Relaxed structures: Cd3Se2Te

Shear strain was applied to Cd3Se2Te between [1-100] and [11-20]. The strain is the decrease of the right angle between them, in hundredths of a radian. Indices refer to the conventional cell of the ordered crystal (P3m1). On the cubic axes of the simpler crystal in which Se and Te aren't told apart, [11-20] is of the type <110> and [1-100] is of the type <211>. Only the atoms relaxed in the strained cells.

Cd3Se2Te (P3m1), +1.2% shear strain between [1-100] and [11-20], relaxed in PBE (Quantum ESPRESSO):
6
Lattice="3.9019 2.2683 0 -3.875 2.2217 0 0 0 10.9963" pbc="T T T"
Cd -0.001 0.008 0.147
Se 1.309 2.25 0.978
Cd 1.309 2.257 3.67
Se -1.283 2.231 4.496
Cd -1.282 2.242 7.174
Te 0.028 4.482 8.277

Cd3Se2Te (P3m1), +2.4% shear strain between [1-100] and [11-20], relaxed in PBE (Quantum ESPRESSO):
6
Lattice="3.9154 2.2917 0 -3.8615 2.1984 0 0 0 10.9963" pbc="T T T"
Cd -0.002 0.016 0.148
Se 1.322 2.255 0.978
Cd 1.323 2.268 3.669
Se -1.27 2.216 4.496
Cd -1.267 2.24 7.174
Te 0.056 4.474 8.277

Cd3Se2Te (P3m1), +3.6% shear strain between [1-100] and [11-20], relaxed in PBE (Quantum ESPRESSO):
6
Lattice="3.9289 2.315 0 -3.8481 2.175 0 0 0 10.9963" pbc="T T T"
Cd -0.002 0.024 0.148
Se 1.334 2.259 0.978
Cd 1.336 2.28 3.669
Se -1.256 2.201 4.496
Cd -1.253 2.239 7.172
Te 0.084 4.467 8.278
